Relaxed structures: MgAl2H8

Biaxial strain was applied to a sheet of MgAl2H8 in its plane. Positive strain is tensile. Only the atoms relaxed in the strained cells.

A sheet of MgAl2H8, relaxed in r2SCAN (VASP):
11
Lattice="5.1972 0 0 -2.5986 4.5009 0 0 0 19.7007" pbc="T T F"
H 0 3.001 6.49
Al 0 3.001 8.064
H 0 1.52 8.726
H -1.282 3.741 8.726
H 1.282 3.741 8.726
Mg 0 0 9.85
H 1.316 0.76 10.974
H 3.881 0.76 10.974
H 2.599 2.981 10.974
Al 2.599 1.5 11.636
H 2.599 1.5 13.21

A sheet of MgAl2H8, +0.5% biaxial strain in its plane, relaxed in r2SCAN (VASP):
11
Lattice="5.2241 0 0 -2.612 4.5242 0 0 0 19.7007" pbc="T T F"
H 0 3.016 6.502
Al 0 3.016 8.076
H 0 1.532 8.735
H -1.285 3.758 8.735
H 1.285 3.758 8.735
Mg 0 0 9.85
H 1.327 0.766 10.966
H 3.897 0.766 10.966
H 2.612 2.992 10.966
Al 2.612 1.508 11.625
H 2.612 1.508 13.199

A sheet of MgAl2H8, +1% biaxial strain in its plane, relaxed in r2SCAN (VASP):
11
Lattice="5.2501 0 0 -2.625 4.5467 0 0 0 19.7007" pbc="T T F"
H 0 3.031 6.509
Al 0 3.031 8.083
H 0 1.544 8.741
H -1.288 3.775 8.741
H 1.288 3.775 8.741
Mg 0 0 9.85
H 1.337 0.772 10.959
H 3.913 0.772 10.959
H 2.625 3.003 10.959
Al 2.625 1.516 11.618
H 2.625 1.516 13.192

A sheet of MgAl2H8, +1.5% biaxial strain in its plane, relaxed in r2SCAN (VASP):
11
Lattice="5.2761 0 0 -2.638 4.5692 0 0 0 19.7007" pbc="T T F"
H 0 3.046 6.516
Al 0 3.046 8.091
H 0 1.556 8.748
H -1.29 3.791 8.748
H 1.29 3.791 8.748
Mg 0 0 9.85
H 1.348 0.778 10.952
H 3.928 0.778 10.952
H 2.638 3.013 10.952
Al 2.638 1.523 11.61
H 2.638 1.523 13.184
